Relaxed structures: YSc2InN4

In YSc2InN4, one Sc atom in 8 (site 2 of 2) was replaced by Zr or Pb. All runs used one cell of 32 atoms, in which the atoms and the lattice relaxed.

Zr substituting for Sc (site 2 of 2) in YSc2InN4 (I-4m2), 1 in 8, relaxed in PBE (GPAW):
{"group": "I-42m", "cell": {"a": 6.607, "c": 18.688}, "sites": [["In", "4c", 0, 0.5, 0], ["In", "4e", 0, 0, 0.2496], ["N", "4e", 0, 0, 0.1178], ["N", "4e", 0, 0, 0.3825], ["N", "8h", 0, 0.5, 0.1311], ["N", "8i", 0.2465, 0.2465, 0.4962], ["N", "8i", 0.2498, 0.2498, 0.2544], ["Sc", "2a", 0, 0, 0], ["Sc", "4d", 0, 0.5, 0.25], ["Sc", "8i", 0.249, 0.249, 0.8742], ["Y", "8i", 0.2491, 0.2491, 0.1261], ["Zr", "2b", 0, 0, 0.5]]}

Pb substituting for Sc (site 2 of 2) in YSc2InN4 (I-4m2), 1 in 8, spin-polarized, relaxed in PBE (GPAW) (doubtful):
{"group": "I-42m", "cell": {"a": 6.668, "c": 18.689}, "sites": [["In", "4c", 0, 0.5, 0], ["In", "4e", 0, 0, 0.2486], ["N", "4e", 0, 0, 0.122], ["N", "4e", 0, 0, 0.3728], ["N", "8h", 0, 0.5, 0.131], ["N", "8i", 0.2376, 0.2376, 0.995], ["N", "8i", 0.2496, 0.2496, 0.754], ["Pb", "2b", 0, 0, 0.5], ["Sc", "2a", 0, 0, 0], ["Sc", "4d", 0, 0.5, 0.25], ["Sc", "8i", 0.2468, 0.2468, 0.8721], ["Y", "8i", 0.2496, 0.2496, 0.6257]]}
